Ti2Ni4ZnAl (P-3m1)

This crystal was built from Hf2Ni4ZnAl (P-3m1) by replacing Hf by Ti.

How was it computed?
The geometry is from r2SCAN (our DFT code, 500 eV cutoff) under symmetry constraints. Values from the hybrid HSE06 (our DFT code), PBEsol (our DFT code) and the machine-learned potential SevenNet-0 follow a separate relaxation.

Computing times, on virtual CPUs of a shared AMD EPYC server
Method | k-points | One run
r2SCAN (our DFT code) | 10×10×5 | 46 s on 1 CPU
PBEsol (our DFT code) | 10×10×5 | 33 s on 1 CPU
r2SCAN-L (VASP) | 10×10×5 | not given
r2SCAN (our DFT code, second run) | 10×10×5 | 77 s on 1 CPU
HSE06 (our DFT code) | 8×8×4 | 43 s on 4 CPUs
SevenNet-0 | n/a | under 1 s on 1 CPU
One run is the wall time to compute the 8-atom cell from scratch, at fixed geometry with those k-points, plus any analysis of its bands, orbitals and charges, which differs between methods.

The properties listed below are for a state with no moment on Ni. HSE06 tends to make a metal's bands too wide and its moments too large, so a GGA is often nearer to measurement. The density of states is a broadened average over interpolated bands, and can be 20% or more from the value at the Fermi level itself.

What does the calculation predict?
Property | r2SCAN | HSE06 | PBEsol | SevenNet-0
Formation energy (eV/atom) | −0.446 | −0.413 | −0.457 | −0.501
Volume per atom (Å³) | 13.00 | 13.00 | 12.85 | 13.36
Bulk modulus (GPa) | 169 | 166 | 170 | 168
Density of states at E_F (states/eV per atom) | 0.76 | 0.63 | 0.80 | n/a
Shear modulus (GPa) | 55 | n/a | 54 | 36
Debye temperature from elasticity (K) | 408 | n/a | 403 | 331
Highest phonon at Γ (cm⁻¹) | n/a | 382 | 390 | 332

It has no band gap in r2SCAN, and the states at the Fermi level are mainly Ti d and Ni d. It has none in HSE06 either. PBEsol in the program GPAW has no result, as it didn't converge within the allowed steps.

What is known of its stability?
At 0 K, PBEsol finds no imaginary vibration at the zone centre.

Where are the atoms?
data_Ti2Ni4ZnAl
_symmetry_space_group_name_H-M 'P-3m1'
_symmetry_Int_Tables_number 164
_cell_length_a 3.991
_cell_length_b 3.991
_cell_length_c 7.536
_cell_angle_alpha 90
_cell_angle_beta 90
_cell_angle_gamma 120
loop_
_atom_site_label
_atom_site_fract_x
_atom_site_fract_y
_atom_site_fract_z
Al1 0 0 0.5
Ni1 0.6667 0.3333 0.4132
Ni2 0.6667 0.3333 0.0878
Zn1 0 0 0
Ti1 0.3333 0.6667 0.2484